Relaxed structures: SrCaMgSe3

In SrCaMgSe3, every Se atom was replaced by S or Te. Each began in the structure of SrCaMgSe3, and the atoms and the lattice relaxed within its symmetry.

SrCaMgSe3 (C2/c), relaxed in HSE06 (our DFT code):
{"group": "C2/c", "cell": {"a": 7.284, "b": 12.5, "c": 7.276, "beta": 110.45}, "sites": [["Ca", "4e", 0, 0.4152, 0.25], ["Mg", "4e", 0, 0.2511, 0.75], ["Se", "4d", 0.25, 0.25, 0.5], ["Se", "8f", 0.2383, 0.4011, 0.9993], ["Sr", "4e", 0, 0.0793, 0.25]]}

SrCaMgSe3 (C2/c), relaxed in LDA (VASP):
{"group": "C2/c", "cell": {"a": 7.142, "b": 12.25, "c": 7.134, "beta": 110.32}, "sites": [["Ca", "4e", 0, 0.4156, 0.25], ["Mg", "4e", 0, 0.2496, 0.75], ["Se", "4d", 0.25, 0.25, 0.5], ["Se", "8f", 0.2368, 0.4018, 0.9985], ["Sr", "4e", 0, 0.0783, 0.25]]}

SrCaMgSe3 (C2/c), relaxed in r2SCAN+SOC (our DFT code):
{"group": "C2/c", "cell": {"a": 7.287, "b": 12.506, "c": 7.278, "beta": 110.44}, "sites": [["Ca", "4e", 0, 0.4152, 0.25], ["Mg", "4e", 0, 0.2512, 0.75], ["Se", "4d", 0.25, 0.25, 0.5], ["Se", "8f", 0.238, 0.4015, 0.9992], ["Sr", "4e", 0, 0.0791, 0.25]]}

SrCaMgSe3 (C2/c), relaxed in CAM-B3LYP (our DFT code):
{"group": "C2/c", "cell": {"a": 7.313, "b": 12.535, "c": 7.304, "beta": 110.59}, "sites": [["Ca", "4e", 0, 0.4146, 0.25], ["Mg", "4e", 0, 0.2527, 0.75], ["Se", "4d", 0.25, 0.25, 0.5], ["Se", "8f", 0.2381, 0.4011, 0.9993], ["Sr", "4e", 0, 0.0794, 0.25]]}

SrCaMgSe3 (C2/c), relaxed in PBEsol+D3(BJ) (SIESTA):
{"group": "C2/c", "cell": {"a": 7.133, "b": 12.258, "c": 7.126, "beta": 110.15}, "sites": [["Ca", "4e", 0, 0.4161, 0.25], ["Mg", "4e", 0, 0.2488, 0.75], ["Se", "4d", 0.25, 0.25, 0.5], ["Se", "8f", 0.2373, 0.4023, 0.9985], ["Sr", "4e", 0, 0.0785, 0.25]]}

SrCaMgS3 (C2/c), relaxed in r2SCAN (our DFT code):
{"group": "C2/c", "cell": {"a": 6.989, "b": 11.994, "c": 6.978, "beta": 110.48}, "sites": [["Ca", "4e", 0, 0.4149, 0.25], ["Mg", "4e", 0, 0.2522, 0.75], ["S", "4d", 0.25, 0.25, 0.5], ["S", "8f", 0.2376, 0.4008, 0.9994], ["Sr", "4e", 0, 0.0794, 0.25]]}

SrCaMgS3 (C2/c), relaxed in LDA (VASP):
{"group": "C2/c", "cell": {"a": 6.854, "b": 11.752, "c": 6.843, "beta": 110.37}, "sites": [["Ca", "4e", 0, 0.4154, 0.25], ["Mg", "4e", 0, 0.2508, 0.75], ["S", "4d", 0.25, 0.25, 0.5], ["S", "8f", 0.2366, 0.4011, 0.9989], ["Sr", "4e", 0, 0.0786, 0.25]]}

SrCaMgS3 (C2/c), relaxed in r2SCAN+SOC (our DFT code):
{"group": "C2/c", "cell": {"a": 6.989, "b": 11.993, "c": 6.978, "beta": 110.48}, "sites": [["Ca", "4e", 0, 0.4149, 0.25], ["Mg", "4e", 0, 0.2522, 0.75], ["S", "4d", 0.25, 0.25, 0.5], ["S", "8f", 0.2376, 0.4008, 0.9994], ["Sr", "4e", 0, 0.0794, 0.25]]}

SrCaMgS3 (C2/c), relaxed in CAM-B3LYP (our DFT code):
{"group": "C2/c", "cell": {"a": 7.011, "b": 12.015, "c": 6.999, "beta": 110.61}, "sites": [["Ca", "4e", 0, 0.4143, 0.25], ["Mg", "4e", 0, 0.2537, 0.75], ["S", "4d", 0.25, 0.25, 0.5], ["S", "8f", 0.2376, 0.4005, 0.9992], ["Sr", "4e", 0, 0.0796, 0.25]]}

SrCaMgS3 (C2/c), relaxed in PBEsol+D3(BJ) (SIESTA):
{"group": "C2/c", "cell": {"a": 6.85, "b": 11.76, "c": 6.842, "beta": 110.21}, "sites": [["Ca", "4e", 0, 0.4158, 0.25], ["Mg", "4e", 0, 0.2499, 0.75], ["S", "4d", 0.25, 0.25, 0.5], ["S", "8f", 0.2371, 0.4015, 0.999], ["Sr", "4e", 0, 0.0788, 0.25]]}

SrCaMgTe3 (C2/c), relaxed in PBEsol (our DFT code):
{"group": "C2/c", "cell": {"a": 7.731, "b": 13.299, "c": 7.726, "beta": 110.31}, "sites": [["Ca", "4e", 0, 0.4162, 0.25], ["Mg", "4e", 0, 0.2476, 0.75], ["Sr", "4e", 0, 0.0776, 0.25], ["Te", "4d", 0.25, 0.25, 0.5], ["Te", "8f", 0.2373, 0.4021, 0.9976]]}

SrCaMgTe3 (C2/c), relaxed in r2SCAN (our DFT code):
{"group": "C2/c", "cell": {"a": 7.832, "b": 13.465, "c": 7.826, "beta": 110.43}, "sites": [["Ca", "4e", 0, 0.4159, 0.25], ["Mg", "4e", 0, 0.2492, 0.75], ["Sr", "4e", 0, 0.0782, 0.25], ["Te", "4d", 0.25, 0.25, 0.5], ["Te", "8f", 0.2381, 0.4019, 0.9985]]}

SrCaMgTe3 (C2/c), relaxed in LDA (VASP):
{"group": "C2/c", "cell": {"a": 7.656, "b": 13.163, "c": 7.649, "beta": 110.32}, "sites": [["Ca", "4e", 0, 0.4162, 0.25], ["Mg", "4e", 0, 0.2472, 0.75], ["Sr", "4e", 0, 0.0771, 0.25], ["Te", "4d", 0.25, 0.25, 0.5], ["Te", "8f", 0.2364, 0.4023, 0.997]]}

SrCaMgTe3 (C2/c), relaxed in r2SCAN+SOC (our DFT code):
{"group": "C2/c", "cell": {"a": 7.833, "b": 13.464, "c": 7.826, "beta": 110.43}, "sites": [["Ca", "4e", 0, 0.4159, 0.25], ["Mg", "4e", 0, 0.2492, 0.75], ["Sr", "4e", 0, 0.0782, 0.25], ["Te", "4d", 0.25, 0.25, 0.5], ["Te", "8f", 0.2381, 0.4019, 0.9985]]}

SrCaMgTe3 (C2/c), relaxed in CAM-B3LYP (our DFT code):
{"group": "C2/c", "cell": {"a": 7.863, "b": 13.493, "c": 7.855, "beta": 110.62}, "sites": [["Ca", "4e", 0, 0.4152, 0.25], ["Mg", "4e", 0, 0.2512, 0.75], ["Sr", "4e", 0, 0.0788, 0.25], ["Te", "4d", 0.25, 0.25, 0.5], ["Te", "8f", 0.2386, 0.4015, 0.999]]}

SrCaMgTe3 (C2/c), relaxed in PBEsol+D3(BJ) (SIESTA):
{"group": "C2/c", "cell": {"a": 7.629, "b": 13.144, "c": 7.63, "beta": 110.15}, "sites": [["Ca", "4e", 0, 0.4166, 0.25], ["Mg", "4e", 0, 0.2458, 0.75], ["Sr", "4e", 0, 0.0769, 0.25], ["Te", "4d", 0.25, 0.25, 0.5], ["Te", "8f", 0.2364, 0.4026, 0.9964]]}

SrCaMgS3 (C2/c), held on the lattice of SrCaMgSe3, relaxed in HSE06 (our DFT code):
{"group": "C2/c", "cell": {"a": 7.284, "b": 12.5, "c": 7.276, "beta": 110.45}, "sites": [["Ca", "4e", 0, 0.4116, 0.25], ["Mg", "4e", 0, 0.2639, 0.75], ["S", "4d", 0.25, 0.25, 0.5], ["S", "8f", 0.2355, 0.4025, 0.9962], ["Sr", "4e", 0, 0.0819, 0.25]]}

SrCaMgS3 (C2/c), held on the lattice of SrCaMgSe3, relaxed in PBEsol (our DFT code):
{"group": "C2/c", "cell": {"a": 7.214, "b": 12.38, "c": 7.207, "beta": 110.31}, "sites": [["Ca", "4e", 0, 0.4122, 0.25], ["Mg", "4e", 0, 0.2574, 0.75], ["S", "4d", 0.25, 0.25, 0.5], ["S", "8f", 0.2373, 0.4023, 0.9988], ["Sr", "4e", 0, 0.0815, 0.25]]}

SrCaMgS3 (C2/c), held on the lattice of SrCaMgSe3, relaxed in r2SCAN (our DFT code):
{"group": "C2/c", "cell": {"a": 7.287, "b": 12.506, "c": 7.279, "beta": 110.44}, "sites": [["Ca", "4e", 0, 0.4118, 0.25], ["Mg", "4e", 0, 0.2623, 0.75], ["S", "4d", 0.25, 0.25, 0.5], ["S", "8f", 0.2357, 0.4025, 0.9968], ["Sr", "4e", 0, 0.0814, 0.25]]}

SrCaMgS3 (C2/c), held on the lattice of SrCaMgSe3, relaxed in LDA (VASP):
{"group": "C2/c", "cell": {"a": 7.142, "b": 12.251, "c": 7.135, "beta": 110.33}, "sites": [["Ca", "4e", 0, 0.4124, 0.25], ["Mg", "4e", 0, 0.2569, 0.75], ["S", "4d", 0.25, 0.25, 0.5], ["S", "8f", 0.2366, 0.4023, 0.9988], ["Sr", "4e", 0, 0.0808, 0.25]]}

SrCaMgS3 (C2/c), held on the lattice of SrCaMgSe3, relaxed in r2SCAN+SOC (our DFT code):
{"group": "C2/c", "cell": {"a": 7.287, "b": 12.506, "c": 7.278, "beta": 110.44}, "sites": [["Ca", "4e", 0, 0.4118, 0.25], ["Mg", "4e", 0, 0.2623, 0.75], ["S", "4d", 0.25, 0.25, 0.5], ["S", "8f", 0.2357, 0.4025, 0.9968], ["Sr", "4e", 0, 0.0814, 0.25]]}

SrCaMgS3 (C2/c), held on the lattice of SrCaMgSe3, relaxed in CAM-B3LYP (our DFT code):
{"group": "C2/c", "cell": {"a": 7.313, "b": 12.534, "c": 7.304, "beta": 110.6}, "sites": [["Ca", "4e", 0, 0.4109, 0.25], ["Mg", "4e", 0, 0.2765, 0.75], ["S", "4d", 0.25, 0.25, 0.5], ["S", "8f", 0.2318, 0.4057, 0.9915], ["Sr", "4e", 0, 0.0815, 0.25]]}

SrCaMgS3 (C2/c), held on the lattice of SrCaMgSe3, relaxed in PBEsol+D3(BJ) (SIESTA):
{"group": "C2/c", "cell": {"a": 7.133, "b": 12.258, "c": 7.127, "beta": 110.15}, "sites": [["Ca", "4e", 0, 0.4135, 0.25], ["Mg", "4e", 0, 0.2538, 0.75], ["S", "4d", 0.25, 0.25, 0.5], ["S", "8f", 0.2378, 0.4025, 0.9997], ["Sr", "4e", 0, 0.0811, 0.25]]}
